Relaxed structures: C

In pure C, a fraction x of the C atoms was replaced by Ge. Every composition used one cell of 8 atoms, and the atoms and the lattice relaxed.

Ge5C3 (P-43m), relaxed in PBEsol (GPAW):
{"group": "P-43m", "cell": {"a": 4.867}, "sites": [["C", "3d", 0, 0, 0.5], ["Ge", "1b", 0.5, 0.5, 0.5], ["Ge", "4e", 0.2305, 0.2305, 0.7695]]}

Ge3C (P-4m2), relaxed in PBEsol (GPAW):
{"group": "P-4m2", "cell": {"a": 3.599, "c": 5.232}, "sites": [["C", "1a", 0, 0, 0], ["Ge", "1c", 0.5, 0.5, 0.5], ["Ge", "2g", 0, 0.5, 0.795]]}
